Relaxed structures: NbMoSe3Te

In NbMoSe3Te, one Te atom in 6 was replaced by Cl, Sb or Bi. All runs used one cell of 36 atoms, in which the atoms and the lattice relaxed.

Cl substituting for Te in NbMoSe3Te (P-3m1), 1 in 6, relaxed in r2SCAN+rVV10:
{"group": "P31m", "cell": {"a": 5.918, "c": 26.599}, "sites": [["Cl", "1a", 0, 0, 0.0791], ["Mo", "1a", 0, 0, 0.3787], ["Mo", "2b", "1/3", "2/3", 0.3787], ["Mo", "3c", 0, 0.6667, 0.6207], ["Nb", "1a", 0, 0, 0.8602], ["Nb", "2b", "1/3", "2/3", 0.8613], ["Nb", "3c", 0, 0.6665, 0.138], ["Se", "1a", 0, 0, 0.201], ["Se", "1a", 0, 0, 0.5598], ["Se", "1a", 0, 0, 0.6816], ["Se", "2b", "1/3", "2/3", 0.1995], ["Se", "2b", "1/3", "2/3", 0.5598], ["Se", "2b", "1/3", "2/3", 0.6816], ["Se", "3c", 0, 0.6656, 0.7992], ["Se", "3c", 0, 0.6665, 0.3178], ["Se", "3c", 0, 0.6667, 0.4397], ["Te", "2b", "1/3", "2/3", 0.0641], ["Te", "3c", 0, 0.6683, 0.9344]]}

Cl substituting for Te in NbMoSe3Te (P-3m1), 1 in 6, relaxed in rVV10:
{"group": "P31m", "cell": {"a": 5.997, "c": 26.734}, "sites": [["Cl", "1a", 0, 0, 0.0787], ["Mo", "1a", 0, 0, 0.379], ["Mo", "2b", "1/3", "2/3", 0.379], ["Mo", "3c", 0, 0.6667, 0.6204], ["Nb", "1a", 0, 0, 0.8599], ["Nb", "2b", "1/3", "2/3", 0.8611], ["Nb", "3c", 0, 0.6663, 0.1381], ["Se", "1a", 0, 0, 0.202], ["Se", "1a", 0, 0, 0.5586], ["Se", "1a", 0, 0, 0.6822], ["Se", "2b", "1/3", "2/3", 0.2006], ["Se", "2b", "1/3", "2/3", 0.5586], ["Se", "2b", "1/3", "2/3", 0.6822], ["Se", "3c", 0, 0.6655, 0.7982], ["Se", "3c", 0, 0.6665, 0.3173], ["Se", "3c", 0, 0.6667, 0.4408], ["Te", "2b", "1/3", "2/3", 0.0632], ["Te", "3c", 0, 0.6685, 0.9352]]}

Sb substituting for Te in NbMoSe3Te (P-3m1), 1 in 6, relaxed in r2SCAN+rVV10:
{"group": "P31m", "cell": {"a": 5.899, "c": 26.827}, "sites": [["Mo", "1a", 0, 0, 0.3802], ["Mo", "2b", "1/3", "2/3", 0.3802], ["Mo", "3c", 0, 0.6667, 0.6208], ["Nb", "1a", 0, 0, 0.8598], ["Nb", "2b", "1/3", "2/3", 0.8589], ["Nb", "3c", 0, 0.6735, 0.1411], ["Sb", "1a", 0, 0, 0.0577], ["Se", "1a", 0, 0, 0.2035], ["Se", "1a", 0, 0, 0.5602], ["Se", "1a", 0, 0, 0.6813], ["Se", "2b", "1/3", "2/3", 0.2024], ["Se", "2b", "1/3", "2/3", 0.5602], ["Se", "2b", "1/3", "2/3", 0.6813], ["Se", "3c", 0, 0.6666, 0.4408], ["Se", "3c", 0, 0.6667, 0.3197], ["Se", "3c", 0, 0.6675, 0.7979], ["Te", "2b", "1/3", "2/3", 0.0667], ["Te", "3c", 0, 0.6655, 0.9323]]}

Sb substituting for Te in NbMoSe3Te (P-3m1), 1 in 6, relaxed in rVV10:
{"group": "P31m", "cell": {"a": 5.98, "c": 26.949}, "sites": [["Mo", "1a", 0, 0, 0.3807], ["Mo", "2b", "1/3", "2/3", 0.3807], ["Mo", "3c", 0, 0.6667, 0.6202], ["Nb", "1a", 0, 0, 0.8596], ["Nb", "2b", "1/3", "2/3", 0.8587], ["Nb", "3c", 0, 0.6727, 0.1414], ["Sb", "1a", 0, 0, 0.0569], ["Se", "1a", 0, 0, 0.2046], ["Se", "1a", 0, 0, 0.5588], ["Se", "1a", 0, 0, 0.6816], ["Se", "2b", "1/3", "2/3", 0.2035], ["Se", "2b", "1/3", "2/3", 0.5588], ["Se", "2b", "1/3", "2/3", 0.6816], ["Se", "3c", 0, 0.6666, 0.4422], ["Se", "3c", 0, 0.6667, 0.3194], ["Se", "3c", 0, 0.6676, 0.7968], ["Te", "2b", "1/3", "2/3", 0.066], ["Te", "3c", 0, 0.6654, 0.9331]]}

Bi substituting for Te in NbMoSe3Te (P-3m1), 1 in 6, relaxed in r2SCAN+rVV10:
{"group": "P31m", "cell": {"a": 5.896, "c": 26.887}, "sites": [["Bi", "1a", 0, 0, 0.0529], ["Mo", "1a", 0, 0, 0.3807], ["Mo", "2b", "1/3", "2/3", 0.3807], ["Mo", "3c", 0, 0.6667, 0.6207], ["Nb", "1a", 0, 0, 0.8591], ["Nb", "2b", "1/3", "2/3", 0.8583], ["Nb", "3c", 0, 0.6724, 0.1423], ["Se", "1a", 0, 0, 0.2041], ["Se", "1a", 0, 0, 0.5602], ["Se", "1a", 0, 0, 0.6811], ["Se", "2b", "1/3", "2/3", 0.2035], ["Se", "2b", "1/3", "2/3", 0.5602], ["Se", "2b", "1/3", "2/3", 0.6811], ["Se", "3c", 0, 0.6666, 0.4412], ["Se", "3c", 0, 0.6667, 0.3203], ["Se", "3c", 0, 0.6675, 0.7974], ["Te", "2b", "1/3", "2/3", 0.0673], ["Te", "3c", 0, 0.6652, 0.9314]]}

Bi substituting for Te in NbMoSe3Te (P-3m1), 1 in 6, relaxed in rVV10:
{"group": "P31m", "cell": {"a": 5.979, "c": 27.02}, "sites": [["Bi", "1a", 0, 0, 0.0522], ["Mo", "1a", 0, 0, 0.3812], ["Mo", "2b", "1/3", "2/3", 0.3811], ["Mo", "3c", 0, 0.6667, 0.6202], ["Nb", "1a", 0, 0, 0.859], ["Nb", "2b", "1/3", "2/3", 0.8579], ["Nb", "3c", 0, 0.6719, 0.1426], ["Se", "1a", 0, 0, 0.2053], ["Se", "1a", 0, 0, 0.5589], ["Se", "1a", 0, 0, 0.6814], ["Se", "2b", "1/3", "2/3", 0.2046], ["Se", "2b", "1/3", "2/3", 0.5589], ["Se", "2b", "1/3", "2/3", 0.6814], ["Se", "3c", 0, 0.6666, 0.4425], ["Se", "3c", 0, 0.6667, 0.32], ["Se", "3c", 0, 0.6676, 0.7963], ["Te", "2b", "1/3", "2/3", 0.0668], ["Te", "3c", 0, 0.6649, 0.9321]]}
